Computed properties of CuFeCoAu (Pmm2)

CuFeCoAu was derived from RuFeCoAu (Pmm2; itself made from NiFe by substitution) by replacing Ru by Cu.

How was it computed?
We optimised the atoms and lattice with plane-wave PBE in VASP, keeping the symmetry.

Computing times, on virtual CPUs of a shared server
Method | k-points | One run
PBE (VASP) | 13×10×7 | 3.5 min on 2 CPUs
One run is the wall time to compute the 4-atom cell from scratch, at fixed geometry with those k-points, plus any analysis of its bands, orbitals and charges, which differs between methods.

The cell's proportions changed by 37% as it relaxed. The relaxed crystal lies within 0.1 Å of the higher symmetry P4mm. In a test of crystals so near a higher symmetry, about one in twenty had stopped over 1 meV per atom short of its minimum. The density of states is a broadened average over interpolated bands, and can be 20% or more from the value at the Fermi level itself. The Fermi velocity is from interpolated bands, which at times puts it 10 to 20% too low. The spins were started parallel, and another order may lie lower.

What does the calculation predict?
Property | PBE
Formation energy (eV/atom) | 0.074
Spin moment per atom (μB) | 1.14
Volume per atom (Å³) | 13.32
Density of states at E_F (states/eV per atom) | 0.61
Mean Fermi velocity (10⁵ m/s) | 4.0

It has no band gap in PBE, and the states at the Fermi level are mainly Fe d and Co d. The machine-learned potential SevenNet-0 has no result, as it relaxes the crystal to another structure.

What is known of its stability?
In PBE it is unstable against its elements.

Where are the atoms?
The crystal is orthorhombic (Pmm2). Its primitive cell in extended XYZ format, in Å:
4
Lattice="2.9979 0 0 0 2.9643 0 0 0 5.9932" pbc="T T T"
Fe 0 0 5.759
Co 1.499 1.482 4.566
Cu 0 0 3.156
Au 1.499 1.482 1.502